Relaxed structures: TaCo2

In TaCo2, every Ta atom was replaced by Ti, Nb or Mo. Each began in the structure of TaCo2, and the atoms and the lattice relaxed within its symmetry.

TaCo2 (P63/mmc), relaxed in PBE (VASP):
{"group": "P6_3/mmc", "cell": {"a": 4.75, "c": 7.755}, "sites": [["Co", "2a", 0, 0, 0], ["Co", "6h", 0.1676, 0.3352, 0.75], ["Ta", "4f", "1/3", "2/3", 0.066]]}

TiCo2 (P63/mmc), spin-polarized, relaxed in PBEsol (GPAW):
{"group": "P6_3/mmc", "cell": {"a": 4.653, "c": 7.566}, "sites": [["Co", "2a", 0, 0, 0], ["Co", "6h", 0.1697, 0.3393, 0.75], ["Ti", "4f", "1/3", "2/3", 0.0666]]}

TiCo2 (P63/mmc), spin-polarized, relaxed in PBE (VASP):
{"group": "P6_3/mmc", "cell": {"a": 4.707, "c": 7.652}, "sites": [["Co", "2a", 0, 0, 0], ["Co", "6h", 0.1699, 0.3398, 0.75], ["Ti", "4f", "1/3", "2/3", 0.0663]]}

MoCo2 (P63/mmc), relaxed in PBE (VASP):
{"group": "P6_3/mmc", "cell": {"a": 4.661, "c": 7.617}, "sites": [["Co", "2a", 0, 0, 0], ["Co", "6h", 0.1686, 0.3373, 0.75], ["Mo", "4f", "1/3", "2/3", 0.0689]]}

MoCo2 (P63/mmc), held on the lattice of TaCo2, spin-polarized, relaxed in PBEsol (GPAW):
{"group": "P6_3/mmc", "cell": {"a": 4.706, "c": 7.678}, "sites": [["Co", "2a", 0, 0, 0], ["Co", "6h", 0.1702, 0.3405, 0.75], ["Mo", "4f", "1/3", "2/3", 0.064]]}

MoCo2 (P63/mmc), held on the lattice of TaCo2, spin-polarized, relaxed in PBE (VASP) (doubtful):
{"group": "P6_3/mmc", "cell": {"a": 4.75, "c": 7.755}, "sites": [["Co", "2a", 0, 0, 0], ["Co", "6h", 0.171, 0.3419, 0.75], ["Mo", "4f", "1/3", "2/3", 0.0634]]}
